Relaxed structures: TiTa4Mo5

Films of TiTa4Mo5 with (110) faces were cut to different thicknesses. Each has the bulk's composition, and bare surfaces. The in-plane lattice was held at the bulk's, and all atoms relaxed.

TiTa4Mo5 (P4/mmm), relaxed in PBEsol:
{"group": "P4/mmm", "cell": {"a": 3.187, "c": 15.879}, "sites": [["Mo", "1d", 0.5, 0.5, 0.5], ["Mo", "2h", 0.5, 0.5, 0.0977], ["Mo", "2h", 0.5, 0.5, 0.2983], ["Ta", "2g", 0, 0, 0.1977], ["Ta", "2g", 0, 0, 0.3993], ["Ti", "1a", 0, 0, 0]]}

The (110) surface of TiTa4Mo5 (P4/mmm), 4.5 Å film, relaxed in r2SCAN:
20
Lattice="15.995 0 0 0 4.5366 0 0 0 15.2533" pbc="T T F"
Mo 1.604 0 6.561
Mo 4.8 0 6.571
Mo 7.998 0 6.56
Mo 11.195 0 6.571
Mo 14.391 0 6.561
Ti 0 2.268 6.635
Ta 3.192 2.268 6.58
Ta 6.398 2.268 6.566
Ta 9.597 2.268 6.566
Ta 12.803 2.268 6.58
Ti 0 0 8.619
Ta 3.192 0 8.673
Ta 6.398 0 8.688
Ta 9.597 0 8.688
Ta 12.803 0 8.673
Mo 1.604 2.268 8.692
Mo 4.8 2.268 8.683
Mo 7.998 2.268 8.693
Mo 11.195 2.268 8.683
Mo 14.391 2.268 8.692

The (110) surface of TiTa4Mo5 (P4/mmm), 4.5 Å film, relaxed in PBEsol:
20
Lattice="15.8793 0 0 0 4.5065 0 0 0 15.2533" pbc="T T F"
Mo 1.589 0 6.601
Mo 4.764 0 6.581
Mo 7.94 0 6.571
Mo 11.115 0 6.581
Mo 14.291 0 6.601
Ti 0 2.253 6.614
Ta 3.172 2.253 6.573
Ta 6.354 2.253 6.566
Ta 9.526 2.253 6.566
Ta 12.708 2.253 6.573
Ti 0 0 8.64
Ta 3.172 0 8.68
Ta 6.354 0 8.687
Ta 9.526 0 8.687
Ta 12.708 0 8.68
Mo 1.589 2.253 8.653
Mo 4.764 2.253 8.673
Mo 7.94 2.253 8.682
Mo 11.115 2.253 8.673
Mo 14.291 2.253 8.653

The (110) surface of TiTa4Mo5 (P4/mmm), 6.8 Å film, relaxed in r2SCAN:
30
Lattice="15.995 0 0 0 4.5366 0 0 0 17.5066" pbc="T T F"
Mo 1.587 0 6.501
Mo 4.79 0 6.496
Mo 7.998 0 6.494
Mo 11.205 0 6.496
Mo 14.408 0 6.501
Ta 3.183 2.268 6.548
Ta 6.397 2.268 6.53
Ta 9.598 2.268 6.53
Ta 12.812 2.268 6.548
Ti 0 2.268 6.605
Ti 0 0 8.753
Ta 3.172 0 8.753
Ta 6.39 0 8.753
Ta 9.605 0 8.753
Ta 12.823 0 8.753
Mo 1.596 2.268 8.753
Mo 4.788 2.268 8.753
Mo 7.998 2.268 8.753
Mo 11.207 2.268 8.753
Mo 14.399 2.268 8.753
Ti 0 2.268 10.902
Mo 1.587 0 11.005
Mo 4.79 0 11.01
Mo 7.998 0 11.013
Mo 11.205 0 11.01
Mo 14.408 0 11.005
Ta 3.183 2.268 10.959
Ta 6.397 2.268 10.977
Ta 9.598 2.268 10.977
Ta 12.812 2.268 10.959

The (110) surface of TiTa4Mo5 (P4/mmm), 6.8 Å film, relaxed in PBEsol:
30
Lattice="15.8793 0 0 0 4.5065 0 0 0 17.5066" pbc="T T F"
Mo 1.571 0 6.533
Mo 4.75 0 6.521
Mo 7.94 0 6.518
Mo 11.13 0 6.521
Mo 14.309 0 6.533
Ta 6.35 2.253 6.539
Ta 9.529 2.253 6.539
Ti 0 2.253 6.608
Ta 3.157 2.253 6.556
Ta 12.722 2.253 6.556
Ti 0 0 8.753
Ta 3.148 0 8.753
Ta 6.344 0 8.753
Ta 9.535 0 8.753
Ta 12.731 0 8.753
Mo 1.576 2.253 8.753
Mo 4.751 2.253 8.753
Mo 7.94 2.253 8.753
Mo 11.128 2.253 8.753
Mo 14.303 2.253 8.753
Ti 0 2.253 10.899
Mo 1.571 0 10.974
Mo 4.75 0 10.986
Mo 7.94 0 10.988
Mo 11.13 0 10.986
Mo 14.309 0 10.974
Ta 3.157 2.253 10.95
Ta 6.35 2.253 10.968
Ta 9.529 2.253 10.968
Ta 12.722 2.253 10.95

The (110) surface of TiTa4Mo5 (P4/mmm), 9.0 Å film, relaxed in r2SCAN:
40
Lattice="15.995 0 0 0 4.5366 0 0 0 19.7599" pbc="T T F"
Mo 1.605 0 6.529
Mo 4.796 0 6.488
Mo 7.998 0 6.481
Mo 11.199 0 6.488
Mo 14.39 0 6.529
Ta 6.399 2.268 6.543
Ta 9.596 2.268 6.543
Ta 3.195 2.268 6.567
Ta 12.8 2.268 6.567
Ti 0 2.268 6.653
Ta 3.175 0 8.743
Ta 6.395 0 8.73
Ta 9.6 0 8.73
Ta 12.82 0 8.743
Mo 1.587 2.268 8.74
Mo 4.793 2.268 8.729
Mo 7.998 2.268 8.728
Mo 11.202 2.268 8.729
Mo 14.408 2.268 8.74
Ti 0 0 8.765
Mo 1.587 0 11.02
Mo 4.793 0 11.031
Mo 7.998 0 11.032
Mo 11.202 0 11.031
Mo 14.408 0 11.02
Ti 0 2.268 10.994
Ta 3.175 2.268 11.017
Ta 6.395 2.268 11.03
Ta 9.6 2.268 11.03
Ta 12.82 2.268 11.017
Ti 0 0 13.107
Ta 3.195 0 13.193
Ta 6.399 0 13.217
Ta 9.596 0 13.217
Ta 12.8 0 13.193
Mo 1.605 2.268 13.231
Mo 14.39 2.268 13.231
Mo 4.796 2.268 13.272
Mo 7.998 2.268 13.278
Mo 11.199 2.268 13.272

The (110) surface of TiTa4Mo5 (P4/mmm), 9.0 Å film, relaxed in PBEsol:
40
Lattice="15.8793 0 0 0 4.5065 0 0 0 19.7599" pbc="T T F"
Mo 4.755 0 6.521
Mo 7.94 0 6.513
Mo 11.124 0 6.521
Mo 1.587 0 6.57
Mo 14.293 0 6.57
Ta 3.168 2.253 6.579
Ta 6.351 2.253 6.558
Ta 9.528 2.253 6.558
Ta 12.712 2.253 6.579
Ti 0 2.253 6.666
Ta 6.348 0 8.736
Ta 9.531 0 8.736
Mo 1.569 2.253 8.747
Mo 4.755 2.253 8.736
Mo 7.94 2.253 8.736
Mo 11.124 2.253 8.736
Mo 14.31 2.253 8.747
Ti 0 0 8.769
Ta 3.152 0 8.75
Ta 12.728 0 8.75
Mo 1.569 0 11.013
Mo 4.755 0 11.024
Mo 7.94 0 11.024
Mo 11.124 0 11.024
Mo 14.31 0 11.013
Ti 0 2.253 10.991
Ta 3.152 2.253 11.009
Ta 6.348 2.253 11.024
Ta 9.531 2.253 11.024
Ta 12.728 2.253 11.009
Ti 0 0 13.094
Ta 3.168 0 13.181
Ta 6.351 0 13.202
Ta 9.528 0 13.202
Ta 12.712 0 13.181
Mo 1.587 2.253 13.19
Mo 4.755 2.253 13.239
Mo 7.94 2.253 13.246
Mo 11.124 2.253 13.239
Mo 14.293 2.253 13.19
